Cs2LiPb3I9 (P-3m1)

Cs2LiPb3I9 was modelled from CsSnI3 (Pm-3m) by replacing 33.3% of the Cs by Rb in an ordered pattern, then replacing Sn by Pb, then replacing Rb by Li.

Method
The geometry is from PBE (Quantum ESPRESSO, 45 Ry cutoff) under symmetry constraints. Single-point runs followed with the hybrid HSE06 (our DFT code). Values from the machine-learned potential PET-OMAD-S follow a separate relaxation.

Computing times, on virtual CPUs of a shared Intel Xeon (Granite Rapids) server
Method | k-points | One run
PBE (Quantum ESPRESSO) | 3×3×2 | 3.3 min on 8 CPUs
HSE06 (our DFT code) | 2×2×1 | not given
PET-OMAD-S | n/a | under 1 s on 1 CPU
One run is the wall time to compute the 15-atom cell from scratch, at fixed geometry with those k-points, plus any analysis of its bands, orbitals and charges, which differs between methods.

A machine-learned potential finds that this structure, once disturbed, distorts and gains at least 96 meV per atom. Spin-orbit coupling is left out of the properties listed below, though the crystal holds I and Pb. The formation energy's elemental references include the I2 molecule.

Properties
Band gap (eV): PBE gives 1.52, HSE06 gives 2.01
Formation energy (eV/atom): PBE gives −0.985, PET-OMAD-S gives −0.976
Volume per atom (Å³): PBE gives 51.85, PET-OMAD-S gives 48.58
Highest TO phonon at Γ (cm⁻¹): PET-OMAD-S gives 127

In PBE the gap is direct; the valence edge is mainly I p and Pb s; the conduction edge is mainly Pb p.

Stability
At 0 K, PBE in our DFT code finds it unstable, with imaginary vibration at the zone centre (down to 151i cm⁻¹).

Structure
data_Cs2LiPb3I9
_symmetry_space_group_name_H-M 'P-3m1'
_symmetry_Int_Tables_number 164
_cell_length_a 9.02
_cell_length_b 9.02
_cell_length_c 11.039
_cell_angle_alpha 90
_cell_angle_beta 90
_cell_angle_gamma 120
loop_
_atom_site_label
_atom_site_fract_x
_atom_site_fract_y
_atom_site_fract_z
Pb1 0.6667 0.3333 0.3302
Pb2 0 0 0
I1 0 0.5 0.5
I2 0.3218 0.1609 0.1785
Li1 0 0 0.5
Cs1 0.3333 0.6667 0.2023